Relaxed structures: PdSn

The outermost plane of Sn on both faces of a (100) film of PdSn was replaced by Si, Ge or Bi. The film has 12 atoms in its cell. They relaxed, at the in-plane lattice that an earlier step gave it.

A (100) film of PdSn, about 9 Å thick, relaxed in PBE (VASP):
12
Lattice="3.9927 0 0 0 6.4328 0 0 0 21.5238" pbc="T T F"
Sn 2.995 3.926 6.585
Pd 2.995 1.226 7.664
Pd 0.998 5.351 7.798
Sn 0.998 2.626 8.724
Sn 2.995 5.819 9.641
Pd 2.995 2.085 10.666
Pd 0.998 4.348 10.858
Sn 0.998 0.614 11.883
Sn 2.995 3.807 12.799
Pd 2.995 1.082 13.726
Pd 0.998 5.207 13.86
Sn 0.998 2.506 14.939

A (100) film of PdSn, about 9 Å thick, with Si for the outermost Sn, relaxed in PBE (VASP):
12
Lattice="3.9927 0 0 0 6.4328 0 0 0 21.3511" pbc="T T F"
Si 2.995 3.779 6.918
Pd 2.995 1.355 7.46
Pd 0.998 5.018 7.59
Sn 0.998 2.464 8.756
Sn 2.995 5.875 9.436
Pd 0.998 4.396 10.648
Pd 2.995 2.037 10.703
Sn 0.998 0.557 11.915
Sn 2.995 3.969 12.596
Pd 2.995 1.415 13.762
Pd 0.998 5.078 13.891
Si 0.998 2.654 14.433

A (100) film of PdSn, about 9 Å thick, with Ge for the outermost Sn, relaxed in PBE (VASP):
12
Lattice="3.9927 0 0 0 6.4328 0 0 0 21.3511" pbc="T T F"
Ge 2.995 3.839 6.762
Pd 2.995 1.253 7.552
Pd 0.998 5.183 7.652
Sn 0.998 2.563 8.677
Sn 2.995 5.83 9.512
Pd 2.995 2.075 10.619
Pd 0.998 4.358 10.732
Sn 0.998 0.603 11.839
Sn 2.995 3.87 12.674
Pd 2.995 1.25 13.699
Pd 0.998 5.18 13.8
Ge 0.998 2.594 14.589

A (100) film of PdSn, about 9 Å thick, with Bi for the outermost Sn, relaxed in PBE (VASP):
12
Lattice="3.9927 0 0 0 6.4328 0 0 0 21.3511" pbc="T T F"
Bi 2.995 4.005 6.347
Pd 2.995 1.258 7.606
Pd 0.998 5.463 7.682
Sn 0.998 2.694 8.602
Sn 2.995 5.807 9.541
Pd 2.995 2.075 10.579
Pd 0.998 4.357 10.772
Sn 0.998 0.626 11.81
Sn 2.995 3.739 12.749
Pd 2.995 0.97 13.669
Pd 0.998 5.175 13.745
Bi 0.998 2.428 15.004
